Relaxed structures: SrSnO3

In SrSnO3, a fraction x of the Sn atoms was replaced by Pb. Every composition used one cell of 10 atoms with 2 of these sites, and the atoms and the lattice relaxed.

SrSnO3 (C2/m), relaxed in HSE06 (our DFT code):
{"group": "C2/m", "cell": {"a": 11.333, "b": 3.913, "c": 6.74, "beta": 96.47}, "sites": [["O", "4i", 0.0527, 0.5, 0.18], ["O", "4i", 0.1601, 0.5, 0.6277], ["O", "4i", 0.1762, 0, 0.9772], ["Sn", "4i", 0.1288, 0.5, 0.913], ["Sr", "4i", 0.1299, 0, 0.375]]}

SrSnO3 (C2/m), relaxed in r2SCAN+rVV10 (our DFT code):
{"group": "C2/m", "cell": {"a": 11.197, "b": 3.937, "c": 6.734, "beta": 96.98}, "sites": [["O", "4i", 0.0548, 0.5, 0.1809], ["O", "4i", 0.1587, 0.5, 0.6256], ["O", "4i", 0.1753, 0, 0.976], ["Sn", "4i", 0.1293, 0.5, 0.9126], ["Sr", "4i", 0.128, 0, 0.376]]}

SrSnO3 (C2/m), relaxed in vdW-DF (SIESTA):
{"group": "C2/m", "cell": {"a": 11.923, "b": 4.016, "c": 6.854, "beta": 95.45}, "sites": [["O", "4i", 0.0503, 0.5, 0.1855], ["O", "4i", 0.1618, 0.5, 0.6212], ["O", "4i", 0.1771, 0, 0.987], ["Sn", "4i", 0.1273, 0.5, 0.9104], ["Sr", "4i", 0.1321, 0, 0.3729]]}

Sr2SnPbO6 (Cm), relaxed in PBEsol (our DFT code):
{"group": "Cm", "cell": {"a": 11.939, "b": 3.927, "c": 6.676, "beta": 94.92}, "sites": [["O", "2a", 0.0437, 0.5, 0.1914], ["O", "2a", 0.1634, 0.5, 0.6108], ["O", "2a", 0.1858, 0, 0.9978], ["O", "2a", 0.332, 0.5, 0.0172], ["O", "2a", 0.3346, 0, 0.3781], ["O", "2a", 0.4446, 0, 0.8112], ["Pb", "2a", 0.1244, 0.5, 0.9092], ["Sn", "2a", 0.3723, 0, 0.0903], ["Sr", "2a", 0.1339, 0, 0.371], ["Sr", "2a", 0.3653, 0.5, 0.6231]]}

Sr2SnPbO6 (Cm), relaxed in r2SCAN (our DFT code):
{"group": "Cm", "cell": {"a": 11.867, "b": 3.944, "c": 6.725, "beta": 95.22}, "sites": [["O", "2a", 0.0446, 0.5, 0.188], ["O", "2a", 0.1619, 0.5, 0.6136], ["O", "2a", 0.1858, 0, 0.9941], ["O", "2a", 0.3333, 0.5, 0.0229], ["O", "2a", 0.3357, 0, 0.3754], ["O", "2a", 0.4434, 0, 0.8139], ["Pb", "2a", 0.1247, 0.5, 0.9097], ["Sn", "2a", 0.3717, 0, 0.0896], ["Sr", "2a", 0.1326, 0, 0.3703], ["Sr", "2a", 0.3664, 0.5, 0.6225]]}

Sr2SnPbO6 (Cm), relaxed in r2SCAN+rVV10 (our DFT code):
{"group": "Cm", "cell": {"a": 11.772, "b": 3.944, "c": 6.704, "beta": 95.39}, "sites": [["O", "2a", 0.0452, 0.5, 0.1885], ["O", "2a", 0.1615, 0.5, 0.6127], ["O", "2a", 0.1854, 0, 0.9943], ["O", "2a", 0.3332, 0.5, 0.023], ["O", "2a", 0.3361, 0, 0.3763], ["O", "2a", 0.4428, 0, 0.8135], ["Pb", "2a", 0.1253, 0.5, 0.9097], ["Sn", "2a", 0.3714, 0, 0.0895], ["Sr", "2a", 0.1318, 0, 0.371], ["Sr", "2a", 0.3673, 0.5, 0.6215]]}

Sr2SnPbO6 (Cm), relaxed in vdW-DF (SIESTA):
{"group": "Cm", "cell": {"a": 12.543, "b": 4.019, "c": 6.861, "beta": 94.35}, "sites": [["O", "2a", 0.0413, 0.5, 0.1955], ["O", "2a", 0.165, 0.5, 0.6067], ["O", "2a", 0.1866, 0, 0.0007], ["O", "2a", 0.3324, 0.5, 0.0132], ["O", "2a", 0.3333, 0, 0.3801], ["O", "2a", 0.4458, 0, 0.8092], ["Pb", "2a", 0.1224, 0.5, 0.9065], ["Sn", "2a", 0.3742, 0, 0.0937], ["Sr", "2a", 0.1353, 0, 0.3692], ["Sr", "2a", 0.3636, 0.5, 0.6251]]}

SrPbO3 (C2/m), relaxed in PBEsol (our DFT code):
{"group": "C2/m", "cell": {"a": 12.386, "b": 3.956, "c": 6.687, "beta": 94.38}, "sites": [["O", "4i", 0.0482, 0.5, 0.1968], ["O", "4i", 0.1676, 0.5, 0.6111], ["O", "4i", 0.1775, 0, 0.0001], ["Pb", "4i", 0.1246, 0.5, 0.9079], ["Sr", "4i", 0.1367, 0, 0.3742]]}

SrPbO3 (C2/m), relaxed in r2SCAN+rVV10 (our DFT code):
{"group": "C2/m", "cell": {"a": 12.287, "b": 3.966, "c": 6.693, "beta": 94.45}, "sites": [["O", "4i", 0.0486, 0.5, 0.1951], ["O", "4i", 0.1668, 0.5, 0.6131], ["O", "4i", 0.1769, 0, 0.9974], ["Pb", "4i", 0.1253, 0.5, 0.9091], ["Sr", "4i", 0.1351, 0, 0.3753]]}

SrPbO3 (C2/m), relaxed in vdW-DF (SIESTA):
{"group": "C2/m", "cell": {"a": 13.041, "b": 4.05, "c": 6.894, "beta": 93.99}, "sites": [["O", "4i", 0.0468, 0.5, 0.201], ["O", "4i", 0.1692, 0.5, 0.6071], ["O", "4i", 0.1775, 0, 0.0014], ["Pb", "4i", 0.1221, 0.5, 0.9035], ["Sr", "4i", 0.1381, 0, 0.3722]]}
